Relaxed structures: HfZrN2

Superlattices of HfZrN2 and TiZrN2 were built with (0001) interfaces. Each has n planes of Hf and then n of Ti, and n was varied. Each stands free: its atoms and lattice relaxed, so the two kinds of layer share one in-plane lattice. The two pure crystals are given unstrained, in the same structure.

HfTiZr2N4 (P-6m2), 2 + 2 superlattice, relaxed in PBE (Quantum ESPRESSO):
{"group": "P-6m2", "cell": {"a": 3.127, "c": 21.575}, "sites": [["Hf", "2g", 0, 0, 0.3722], ["N", "2h", "1/3", "2/3", 0.0641], ["N", "2h", "1/3", "2/3", 0.181], ["N", "2h", "1/3", "2/3", 0.3097], ["N", "2h", "1/3", "2/3", 0.4354], ["Ti", "2g", 0, 0, 0.1221], ["Zr", "1e", "2/3", "1/3", 0], ["Zr", "1f", "2/3", "1/3", 0.5], ["Zr", "2i", "2/3", "1/3", 0.2442]]}

HfTiZr2N4 (P-6m2), 3 + 3 superlattice, relaxed in PBE (Quantum ESPRESSO):
{"group": "P-6m2", "cell": {"a": 3.127, "c": 32.364}, "sites": [["Hf", "1b", 0, 0, 0.5], ["Hf", "2g", 0, 0, 0.3296], ["N", "2h", "1/3", "2/3", 0.0389], ["N", "2h", "1/3", "2/3", 0.1243], ["N", "2h", "1/3", "2/3", 0.2022], ["N", "2h", "1/3", "2/3", 0.288], ["N", "2h", "1/3", "2/3", 0.3718], ["N", "2h", "1/3", "2/3", 0.4581], ["Ti", "1a", 0, 0, 0], ["Ti", "2g", 0, 0, 0.1629], ["Zr", "2i", "2/3", "1/3", 0.0815], ["Zr", "2i", "2/3", "1/3", 0.2444], ["Zr", "2i", "2/3", "1/3", 0.4149]]}
